Relaxed structures from a DFT study of Sn on Nb's site in Nb2O5 (C2/c)

They can include metastable forms and reference structures, such as a clean host or a free molecule. Learned potentials proposed many of the starting structures, and made any amorphous part.

A periodic cell (Nb19O50Sn, charge -1), relaxed in DD-RSH-CAM:
70
Lattice="6.3972 -7.3394 0.0298 -7.8231 -2.4465 5.3619 -4.9713 -7.3394 -5.4214" pbc="T T T"
Nb -0.688 -13.51 -4.075
O -5.377 -6.8 -4.076
Nb -3.524 -11.076 -4.031
Sn -3.482 -6.139 -3.941
O -1.727 -15.018 -3.391
O -1.738 -10.106 -3.393
O 2.154 -11.922 -2.787
O -4.22 -9.535 -2.805
O -0.748 -12.485 -2.612
O -7.148 -10.04 -2.644
O -0.775 -7.576 -2.614
O -3.225 -11.908 -2.03
O 3.153 -9.446 -2
O -3.251 -7.004 -2.038
O -6.068 -12.778 -1.408
Nb -1.498 -11.028 -1.402
O 0.332 -10.387 -1.354
Nb -7.84 -8.533 -1.406
O -6.032 -7.942 -1.367
Nb -1.424 -6.068 -1.363
Nb -4.31 -13.539 -1.298
Nb 2.124 -10.955 -1.314
Nb -4.236 -8.552 -1.345
Nb 2.177 -6.085 -1.316
O 0.369 -5.479 -1.337
O -2.397 -14.352 -0.685
O -8.829 -11.919 -0.727
O -2.449 -9.458 -0.693
O 3.956 -7.012 -0.669
O -2.442 -4.57 -0.701
O -4.918 -14.909 -0.239
O -4.922 -10.037 -0.108
O 1.48 -7.609 -0.109
O -4.926 -5.137 -0.116
O 1.478 -2.72 -0.069
O -7.861 -14.426 0.054
O -1.474 -11.965 0.104
O -7.852 -9.529 0.055
O -1.476 -7.082 0.081
O -1.478 -2.191 0.083
O -10.309 -10.172 0.588
O -3.955 -12.553 0.677
O -3.952 -7.652 0.667
O 2.429 -5.223 0.674
O -3.952 -2.765 0.665
O -6.759 -11.627 1.308
Nb -8.593 -11.027 1.287
Nb -4.969 -11.046 1.349
O -0.357 -9.182 1.35
Nb -2.161 -8.601 1.314
O -6.747 -6.735 1.324
Nb -8.545 -6.128 1.284
Nb -4.948 -6.129 1.35
O -0.369 -4.298 1.332
Nb -2.169 -3.695 1.318
Nb 1.449 -8.56 1.385
O -3.152 -10.104 2.006
O -9.509 -7.645 1.988
O -3.16 -5.214 1.996
O -5.633 -9.531 2.581
O 0.776 -7.071 2.561
O -5.623 -4.657 2.605
O -2.184 -7.587 2.767
O -8.579 -5.135 2.755
O -4.661 -7.025 3.354
O -4.662 -2.132 3.359
Nb -2.873 -10.985 4.013
O -1.069 -10.387 4.041
Nb -2.863 -6.082 4.015
Nb -5.664 -3.635 4.071

A periodic cell (Nb19O50Sn, net moment 1 μB), relaxed in DD-RSH-CAM:
70
Lattice="6.3972 -7.3394 0.0298 -7.8231 -2.4465 5.3619 -4.9713 -7.3394 -5.4214" pbc="T T T"
Nb -0.697 -13.505 -4.067
Nb -3.513 -11.03 -4.077
O -5.388 -6.798 -4.056
Sn -3.489 -6.201 -3.853
O -1.736 -15.005 -3.38
O -1.738 -10.098 -3.39
O 2.154 -11.926 -2.796
O -4.217 -9.515 -2.811
O -0.77 -12.467 -2.604
O -7.161 -10.038 -2.627
O -0.78 -7.574 -2.61
O -3.246 -11.87 -2.055
O 3.164 -9.453 -1.999
O -3.251 -7.019 -1.986
Nb -4.2 -13.379 -1.4
Nb -1.417 -10.977 -1.395
Nb -7.839 -8.548 -1.418
O -6.049 -7.939 -1.359
O -6.022 -12.866 -1.344
Nb 2.17 -10.972 -1.31
O 0.368 -10.359 -1.326
Nb -4.248 -8.579 -1.318
Nb -1.397 -6.072 -1.344
Nb 2.188 -6.087 -1.316
O 0.382 -5.469 -1.331
O -2.532 -14.387 -0.688
O -8.823 -11.916 -0.732
O -2.443 -9.462 -0.696
O 3.958 -7.008 -0.657
O -2.434 -4.565 -0.693
O -4.95 -15.022 -0.279
O -4.926 -10.058 -0.112
O 1.484 -7.595 -0.102
O -4.914 -5.141 -0.121
O 1.468 -2.703 -0.114
O -7.857 -14.428 0.067
O -1.498 -11.99 0.062
O -7.857 -9.525 0.052
O -1.465 -7.08 0.099
O -1.472 -2.189 0.085
O -10.313 -10.163 0.587
O -3.976 -12.573 0.664
O -3.954 -7.658 0.678
O 2.431 -5.2 0.68
O -3.946 -2.76 0.666
O -6.761 -11.624 1.315
Nb -8.586 -11.017 1.281
O -0.355 -9.179 1.349
Nb -2.166 -8.598 1.329
O -6.761 -6.727 1.3
Nb -8.572 -6.135 1.287
Nb -4.955 -6.132 1.349
Nb -2.16 -3.697 1.323
Nb -4.969 -11.057 1.36
Nb 1.448 -8.577 1.372
O -0.358 -4.283 1.353
O -3.156 -10.11 2.003
O -9.529 -7.661 1.997
O -3.139 -5.211 1.996
O -5.63 -9.534 2.584
O 0.774 -7.035 2.557
O -5.617 -4.648 2.585
O -8.584 -5.141 2.748
O -2.184 -7.593 2.784
O -4.675 -2.116 3.343
O -4.651 -7.016 3.361
Nb -2.87 -10.978 4.018
O -1.07 -10.383 4.024
Nb -2.872 -6.097 4.026
Nb -5.665 -3.619 4.045
